Relaxed structures: SnReS2Se2

In SnReS2Se2, every Sn atom was replaced by Ti, Nb, Mo or Ta. Each began in the structure of SnReS2Se2, and the atoms and the lattice relaxed within its symmetry.

SnReS2Se2 (P3m1), unstable to distortion according to a learned potential, relaxed in rev-vdW-DF2 (VASP):
{"group": "P3m1", "cell": {"a": 3.505, "c": 12.13}, "sites": [["Re", "1c", "2/3", "1/3", 0.2596], ["S", "1a", 0, 0, 0.3722], ["S", "1c", "2/3", "1/3", 0.6068], ["Se", "1a", 0, 0, 0.1305], ["Se", "1c", "2/3", "1/3", 0.8905], ["Sn", "1a", 0, 0, 0.7404]]}

SnReS2Se2 (P3m1), unstable to distortion according to a learned potential, relaxed in LDA (GPAW):
{"group": "P3m1", "cell": {"a": 3.446, "c": 11.755}, "sites": [["Re", "1c", "2/3", "1/3", 0.2596], ["S", "1a", 0, 0, 0.3736], ["S", "1c", "2/3", "1/3", 0.6045], ["Se", "1a", 0, 0, 0.1281], ["Se", "1c", "2/3", "1/3", 0.8935], ["Sn", "1a", 0, 0, 0.7407]]}

TiReS2Se2 (P3m1), unstable to distortion according to a learned potential, relaxed in rev-vdW-DF2 (VASP):
{"group": "P3m1", "cell": {"a": 3.352, "c": 12.077}, "sites": [["Re", "1c", "2/3", "1/3", 0.2592], ["S", "1a", 0, 0, 0.3771], ["S", "1c", "2/3", "1/3", 0.6207], ["Se", "1a", 0, 0, 0.1233], ["Se", "1c", "2/3", "1/3", 0.88], ["Ti", "1a", 0, 0, 0.7396]]}

TiReS2Se2 (P3m1), unstable to distortion according to a learned potential, relaxed in LDA (GPAW):
{"group": "P3m1", "cell": {"a": 3.284, "c": 11.751}, "sites": [["Re", "1c", "2/3", "1/3", 0.259], ["S", "1a", 0, 0, 0.3788], ["S", "1c", "2/3", "1/3", 0.6191], ["Se", "1a", 0, 0, 0.1196], ["Se", "1c", "2/3", "1/3", 0.8831], ["Ti", "1a", 0, 0, 0.7404]]}

NbReS2Se2 (P3m1), unstable to distortion according to a learned potential, relaxed in rev-vdW-DF2 (VASP):
{"group": "P3m1", "cell": {"a": 3.346, "c": 12.139}, "sites": [["Nb", "1a", 0, 0, 0.7409], ["Re", "1c", "2/3", "1/3", 0.2594], ["S", "1a", 0, 0, 0.3772], ["S", "1c", "2/3", "1/3", 0.6147], ["Se", "1a", 0, 0, 0.124], ["Se", "1c", "2/3", "1/3", 0.8839]]}

NbReS2Se2 (P3m1), unstable to distortion according to a learned potential, relaxed in LDA (GPAW):
{"group": "P3m1", "cell": {"a": 3.282, "c": 11.84}, "sites": [["Nb", "1a", 0, 0, 0.7416], ["Re", "1c", "2/3", "1/3", 0.2592], ["S", "1a", 0, 0, 0.3787], ["S", "1c", "2/3", "1/3", 0.613], ["Se", "1a", 0, 0, 0.121], ["Se", "1c", "2/3", "1/3", 0.8865]]}

MoReS2Se2 (P3m1), unstable to distortion according to a learned potential, relaxed in rev-vdW-DF2 (VASP):
{"group": "P3m1", "cell": {"a": 3.207, "c": 12.692}, "sites": [["Mo", "1a", 0, 0, 0.7393], ["Re", "1c", "2/3", "1/3", 0.2641], ["S", "1a", 0, 0, 0.3817], ["S", "1c", "2/3", "1/3", 0.6178], ["Se", "1a", 0, 0, 0.1216], ["Se", "1c", "2/3", "1/3", 0.8756]]}

MoReS2Se2 (P3m1), unstable to distortion according to a learned potential, relaxed in LDA (GPAW):
{"group": "P3m1", "cell": {"a": 3.149, "c": 12.434}, "sites": [["Mo", "1a", 0, 0, 0.7394], ["Re", "1c", "2/3", "1/3", 0.2642], ["S", "1a", 0, 0, 0.3828], ["S", "1c", "2/3", "1/3", 0.6165], ["Se", "1a", 0, 0, 0.1201], ["Se", "1c", "2/3", "1/3", 0.877]]}

TaReS2Se2 (P3m1), unstable to distortion according to a learned potential, relaxed in rev-vdW-DF2 (VASP):
{"group": "P3m1", "cell": {"a": 3.349, "c": 12.184}, "sites": [["Re", "1c", "2/3", "1/3", 0.2593], ["S", "1a", 0, 0, 0.3764], ["S", "1c", "2/3", "1/3", 0.6154], ["Se", "1a", 0, 0, 0.1248], ["Se", "1c", "2/3", "1/3", 0.8832], ["Ta", "1a", 0, 0, 0.741]]}

TaReS2Se2 (P3m1), unstable to distortion according to a learned potential, relaxed in LDA (GPAW):
{"group": "P3m1", "cell": {"a": 3.286, "c": 11.879}, "sites": [["Re", "1c", "2/3", "1/3", 0.259], ["S", "1a", 0, 0, 0.3777], ["S", "1c", "2/3", "1/3", 0.6139], ["Se", "1a", 0, 0, 0.1217], ["Se", "1c", "2/3", "1/3", 0.886], ["Ta", "1a", 0, 0, 0.7418]]}

TiReS2Se2 (P3m1), held on the lattice of SnReS2Se2, spin-polarized, relaxed in rev-vdW-DF2 (VASP):
{"group": "P3m1", "cell": {"a": 3.505, "c": 12.13}, "sites": [["Re", "1c", "2/3", "1/3", 0.259], ["S", "1a", 0, 0, 0.372], ["S", "1c", "2/3", "1/3", 0.6244], ["Se", "1a", 0, 0, 0.1291], ["Se", "1c", "2/3", "1/3", 0.8768], ["Ti", "1a", 0, 0, 0.7386]]}

TiReS2Se2 (P3m1), held on the lattice of SnReS2Se2, spin-polarized, relaxed in LDA (GPAW):
{"group": "P3m1", "cell": {"a": 3.446, "c": 11.757}, "sites": [["Re", "1c", "2/3", "1/3", 0.2588], ["S", "1a", 0, 0, 0.3731], ["S", "1c", "2/3", "1/3", 0.623], ["Se", "1a", 0, 0, 0.1261], ["Se", "1c", "2/3", "1/3", 0.8797], ["Ti", "1a", 0, 0, 0.7392]]}
